Crystal record: La2YRh3C6 (C2)

This crystal was derived from YRhC2 (Amm2) by replacing 66.7% of the Y by La in an ordered pattern.

We optimised the atoms and lattice with plane-wave r2SCAN, keeping the symmetry. For comparison we relaxed it with the hybrid HSE06 and PBEsol.

Computing times, on virtual CPUs of a shared Intel Xeon server
Method | k-points | One run
r2SCAN | 6×6×6 | 3.6 min on 2 CPUs
PBEsol | 6×6×6 | 4.9 min on 1 CPU
HSE06 | 6×6×6 | 3.1 min on 12 CPUs
PBEsol+DMFT (w2dynamics) | 6×6×6 | not given
One run is the wall time to compute the 12-atom cell from scratch, at fixed geometry with those k-points, plus any analysis of its bands, orbitals and charges, which differs between methods. DMFT's k-points and times are for primitive cells, which can have fewer atoms, and one run covers its bands and all the iterations of its loop.

The formation energy's elemental references include diamond-cubic C. HSE06 tends to make a metal's bands too wide and its moments too large, so a GGA is often nearer to measurement. The density of states is a broadened average over interpolated bands, and can be 20% or more from the value at the Fermi level itself.

The crystal is monoclinic (C2). Its primitive cell in POSCAR format:
La2YRh3C6
1.0
-2.3503 3.7395 -3.319
2.3503 -3.7395 -3.319
-4.6745 -3.7219 0
C La Y Rh
6 2 1 3
Direct
0.5234 0.1087 0.9353
0.8629 0.7613 0.5881
0.2006 0.4296 0.2606
0.442 0.1901 0.7314
0.7629 0.8673 0.4061
0.0947 0.5296 0.0786
0.9939 0.9991 0.9965
0.3324 0.6606 0.6702
0.6609 0.3276 0.3333
0.788 0.4546 0.8333
0.1276 0.1168 0.4938
0.4501 0.7943 0.1729

At 0 K, r2SCAN finds no imaginary vibration at the zone centre. Its r2SCAN energy of mixing from YRhC2 and LaRhC2 in the Amm2 structure is +16 meV/atom.

Property | Method and value
Formation energy (eV/atom) | r2SCAN gives −0.476, HSE06 gives −0.476, PBEsol gives −0.344
Volume per atom (Å³) | r2SCAN gives 14.51, HSE06 gives 14.34, PBEsol gives 14.07
Bulk modulus (GPa) | PBEsol gives 153
Density of states within 0.4 eV of E_F (states/eV per atom) | r2SCAN gives 0.18, HSE06 gives 0.09, PBEsol gives 0.22

It has no band gap in r2SCAN. It has none in HSE06 either. Dynamical mean-field theory (PBEsol+DMFT in w2dynamics; U = 4.5 eV and J = 0.67 eV on Rh d; no 4f states) describes the paramagnet at 600 K. Such results depend on U and J. The paramagnet is a Fermi liquid. It has a mass enhancement of 1.0 and no large unscreened d moment.